Crystal record: SnGe4C (P21)

SnGe4C was built from SnGe4Si (P21; itself made from Ge by substitution) by replacing Si by C.

VASP relaxed the cell in r2SCAN, with PBE PAW potentials (C, Ge_d, Sn_d), a 520 eV cutoff, Gaussian smearing of 0.1 eV. That geometry also served for the hybrid HSE06 (VASP). A copy was also relaxed with PBEsol (VASP).

Computing times, on virtual CPUs of a shared server
Method | k-points | One run
r2SCAN (VASP) | 5×5×5 | not given
r2SCAN (GPAW) | 5×5×5 | 4 min on 8 CPUs
PBEsol (VASP) | 5×5×5 | not given
HSE06 (VASP) | 3×3×3 | not given
One run is the wall time to compute the 12-atom cell from scratch, at fixed geometry with those k-points, plus any analysis of its bands, orbitals and charges, which differs between methods.

The HSE06 k-mesh misses a band edge, which was reached by a step of 0.11 eV along the r2SCAN bands. The formation energy's elemental references include diamond-cubic C.

The crystal is monoclinic (P21). Its primitive cell in POSCAR format:
SnGe4C
1.0
3.3435 0 5.7634
0 6.2636 0
-6.659 0 -0.0161
C Ge Sn
2 8 2
Direct
0.6404 0.5572 0.1297
0.3596 0.0572 0.8703
0.3272 0.9746 0.564
0.6728 0.4746 0.436
0.6323 0.8896 0.1218
0.924 0.4518 0.1268
0.9912 0.0637 0.178
0.076 0.9518 0.8732
0.3677 0.3896 0.8782
0.0088 0.5637 0.822
0.3192 0.5632 0.4943
0.6808 0.0632 0.5057

At 0 K, the machine-learned potential MACE-MPA-0 finds no imaginary vibration at the zone centre. In r2SCAN it is unstable against its elements.

Method | Band gap (eV) | Formation energy (eV/atom) | Volume per atom (Å³) | Harmonic-mean electron mass (m_e)
r2SCAN | 0.65 | 0.312 | 20.00 | 0.081
HSE06 | 1.01 | n/a | n/a | n/a
PBEsol | 0.45 | 0.293 | 19.79 | 0.067

In r2SCAN the gap is nearly direct; the valence edge is mainly Ge p and C p.